Relaxed structures: AgIn5

In AgIn5, every Ag atom was replaced by Cu, Zn or Au. Each began in the structure of AgIn5, and the atoms and the lattice relaxed within its symmetry.

CuIn5 (Cmmm), unstable to distortion according to a learned potential, relaxed in PBEsol (VASP):
{"group": "Cmmm", "cell": {"a": 4.228, "b": 13.273, "c": 4.847}, "sites": [["Cu", "2a", 0, 0, 0], ["In", "2c", 0, 0.5, 0.5], ["In", "4i", 0, 0.3509, 0], ["In", "4j", 0, 0.1644, 0.5]]}

ZnIn5 (Cmmm), unstable to distortion according to a learned potential, relaxed in r2SCAN (VASP):
{"group": "Cmmm", "cell": {"a": 4.506, "b": 14.412, "c": 4.493}, "sites": [["In", "2c", 0, 0.5, 0.5], ["In", "4i", 0, 0.3398, 0], ["In", "4j", 0, 0.1598, 0.5], ["Zn", "2a", 0, 0, 0]]}

ZnIn5 (Cmmm), unstable to distortion according to a learned potential, relaxed in PBEsol (VASP):
{"group": "Cmmm", "cell": {"a": 4.449, "b": 14.43, "c": 4.437}, "sites": [["In", "2c", 0, 0.5, 0.5], ["In", "4i", 0, 0.3391, 0], ["In", "4j", 0, 0.1606, 0.5], ["Zn", "2a", 0, 0, 0]]}

AuIn5 (Cmmm), unstable to distortion according to a learned potential, relaxed in PBEsol (VASP):
{"group": "Cmmm", "cell": {"a": 4.459, "b": 12.928, "c": 4.9}, "sites": [["Au", "2a", 0, 0, 0], ["In", "2c", 0, 0.5, 0.5], ["In", "4i", 0, 0.3452, 0], ["In", "4j", 0, 0.1633, 0.5]]}

CuIn5 (Cmmm), held on the lattice of AgIn5, relaxed in r2SCAN (VASP):
{"group": "Cmmm", "cell": {"a": 4.547, "b": 14.054, "c": 4.559}, "sites": [["Cu", "2a", 0, 0, 0], ["In", "2c", 0, 0.5, 0.5], ["In", "4i", 0, 0.3461, 0], ["In", "4j", 0, 0.1565, 0.5]]}

CuIn5 (Cmmm), held on the lattice of AgIn5, relaxed in PBEsol (VASP):
{"group": "Cmmm", "cell": {"a": 4.502, "b": 13.917, "c": 4.511}, "sites": [["Cu", "2a", 0, 0, 0], ["In", "2c", 0, 0.5, 0.5], ["In", "4i", 0, 0.3449, 0], ["In", "4j", 0, 0.1568, 0.5]]}
